Relaxed structures: FeCo3Ga4

In FeCo3Ga4, a fraction x of the Co atoms was replaced by Ru. Every composition used one cell of 16 atoms with 6 of these sites, and the atoms and the lattice relaxed.

Fe2Co5RuGa8 (I4/mmm), spin-polarized, relaxed in PBEsol:
{"group": "I4/mmm", "cell": {"a": 4.051, "c": 22.887}, "sites": [["Co", "2b", 0, 0, 0.5], ["Co", "4e", 0, 0, 0.1266], ["Co", "4e", 0, 0, 0.3734], ["Fe", "4e", 0, 0, 0.2499], ["Ga", "8g", 0, 0.5, 0.0651], ["Ga", "8g", 0, 0.5, 0.1889], ["Ru", "2a", 0, 0, 0]]}

FeCoRu2Ga4 (I4mm), spin-polarized, relaxed in PBEsol:
{"group": "I4mm", "cell": {"a": 4.141, "c": 23.383}, "sites": [["Co", "2a", 0, 0, 0.1227], ["Co", "2a", 0, 0, 0.7484], ["Fe", "2a", 0, 0, 0.0015], ["Fe", "2a", 0, 0, 0.5012], ["Ga", "4b", 0, 0.5, 0.0613], ["Ga", "4b", 0, 0.5, 0.1862], ["Ga", "4b", 0, 0.5, 0.3112], ["Ga", "4b", 0, 0.5, 0.4414], ["Ru", "2a", 0, 0, 0.2481], ["Ru", "2a", 0, 0, 0.3772], ["Ru", "2a", 0, 0, 0.6236], ["Ru", "2a", 0, 0, 0.877]]}

Fe2CoRu5Ga8 (I4/mmm), spin-polarized, relaxed in PBEsol:
{"group": "I4/mmm", "cell": {"a": 4.177, "c": 23.438}, "sites": [["Co", "2b", 0, 0, 0.5], ["Fe", "4e", 0, 0, 0.25], ["Ga", "8g", 0, 0.5, 0.0621], ["Ga", "8g", 0, 0.5, 0.1903], ["Ru", "2a", 0, 0, 0], ["Ru", "4e", 0, 0, 0.1277], ["Ru", "4e", 0, 0, 0.373]]}

FeRu3Ga4 (P4/mmm), spin-polarized, relaxed in r2SCAN:
{"group": "P4/mmm", "cell": {"a": 3.061, "c": 11.432}, "sites": [["Fe", "1a", 0, 0, 0], ["Ga", "2h", 0.5, 0.5, 0.1216], ["Ga", "2h", 0.5, 0.5, 0.3729], ["Ru", "1b", 0, 0, 0.5], ["Ru", "2g", 0, 0, 0.2369]]}

FeRu3Ga4 (P4/mmm), spin-polarized, relaxed in PBEsol:
{"group": "P4/mmm", "cell": {"a": 2.975, "c": 11.752}, "sites": [["Fe", "1a", 0, 0, 0], ["Ga", "2h", 0.5, 0.5, 0.1183], ["Ga", "2h", 0.5, 0.5, 0.3719], ["Ru", "1b", 0, 0, 0.5], ["Ru", "2g", 0, 0, 0.242]]}
